LaVSe2Te2 (P-6m2)

LaVSe2Te2 was modelled from ScVSe2Te2 (P-6m2; itself made from MoSe2 by substitution) by replacing Sc by La.

The geometry is from PBE+D3(BJ) (420 eV cutoff) under symmetry constraints. Single-point runs followed with r2SCAN.

Computing times, on virtual CPUs of a shared Intel Xeon (Granite Rapids) server
Method | k-points | One run
PBE+D3(BJ) | 13×13×4 | 2.3 min on 4 CPUs
r2SCAN | 13×13×4 | 2.6 min on 4 CPUs
One run is the wall time to compute the 6-atom cell from scratch, at fixed geometry with those k-points, plus any analysis of its bands, orbitals and charges, which differs between methods.

A machine-learned potential finds that this structure, once disturbed, distorts and gains at least 51 meV per atom. The density of states is a broadened average over interpolated bands, and can be 20% or more from the value at the Fermi level itself. Bulk LaVSe2Te2 was computed with parallel spins. At its relaxed geometry under PBE+D3(BJ), the lower of two antiparallel starts ends about 15 meV per magnetic atom higher, and no other order was tried.

The crystal is hexagonal (P-6m2). Its primitive cell in fractional coordinates:
a, b, c = 4.01, 4.01, 11.729 Å; α, β, γ = 90°, 90°, 120°
La 0.3333 0.6667 0
V 0.6667 0.3333 0.5
Se 0.6667 0.3333 0.1572
Se 0.6667 0.3333 0.8428
Te 0.3333 0.6667 0.6284
Te 0.3333 0.6667 0.3716

Method | Formation energy (eV/atom) | Spin moment per atom (μB) | Volume per atom (Å³) | Density of states at E_F (states/eV per atom)
PBE+D3(BJ) | −0.694 | 0.33 | 27.23 | 0.53
r2SCAN | n/a | 0.34 | n/a | 0.44

It has no band gap in PBE+D3(BJ).